Relaxed structures: TiNbSi4

A uniaxial stress strained TiNbSi4 along [001]. Positive strain is tensile. Indices refer to the conventional cell of the ordered crystal (Amm2). The atoms and the rest of the lattice relaxed, so that the only stress is the imposed one.

TiNbSi4 (Amm2), -3% uniaxial strain along [001], relaxed in PBEsol (VASP):
{"group": "Amm2", "cell": {"a": 3.602, "b": 3.547, "c": 13.171}, "sites": [["Nb", "2a", 0, 0, 0.1043], ["Si", "2a", 0, 0, 0.4336], ["Si", "2a", 0, 0, 0.7546], ["Si", "2b", 0.5, 0, 0.2537], ["Si", "2b", 0.5, 0, 0.5554], ["Ti", "2b", 0.5, 0, 0.8984]]}

TiNbSi4 (Amm2), -1.5% uniaxial strain along [001], relaxed in PBEsol (VASP):
{"group": "Amm2", "cell": {"a": 3.588, "b": 3.535, "c": 13.375}, "sites": [["Nb", "2a", 0, 0, 0.1052], ["Si", "2a", 0, 0, 0.4345], ["Si", "2a", 0, 0, 0.7545], ["Si", "2b", 0.5, 0, 0.2535], ["Si", "2b", 0.5, 0, 0.5548], ["Ti", "2b", 0.5, 0, 0.8975]]}

TiNbSi4 (Amm2), +1.5% uniaxial strain along [001], relaxed in PBEsol (VASP):
{"group": "Amm2", "cell": {"a": 3.567, "b": 3.513, "c": 13.782}, "sites": [["Nb", "2a", 0, 0, 0.1069], ["Si", "2a", 0, 0, 0.4362], ["Si", "2a", 0, 0, 0.7542], ["Si", "2b", 0.5, 0, 0.2532], ["Si", "2b", 0.5, 0, 0.5538], ["Ti", "2b", 0.5, 0, 0.8957]]}

TiNbSi4 (Amm2), +3% uniaxial strain along [001], relaxed in PBEsol (VASP):
{"group": "Amm2", "cell": {"a": 3.558, "b": 3.502, "c": 13.986}, "sites": [["Nb", "2a", 0, 0, 0.1078], ["Si", "2a", 0, 0, 0.437], ["Si", "2a", 0, 0, 0.7541], ["Si", "2b", 0.5, 0, 0.253], ["Si", "2b", 0.5, 0, 0.5533], ["Ti", "2b", 0.5, 0, 0.8948]]}

TiNbSi4 (Amm2), +3% uniaxial strain along [001], other dimensions held, relaxed in PBEsol (VASP):
{"group": "Amm2", "cell": {"a": 3.577, "b": 3.524, "c": 13.986}, "sites": [["Nb", "2a", 0, 0, 0.1077], ["Si", "2a", 0, 0, 0.4371], ["Si", "2a", 0, 0, 0.7539], ["Si", "2b", 0.5, 0, 0.253], ["Si", "2b", 0.5, 0, 0.5535], ["Ti", "2b", 0.5, 0, 0.8948]]}
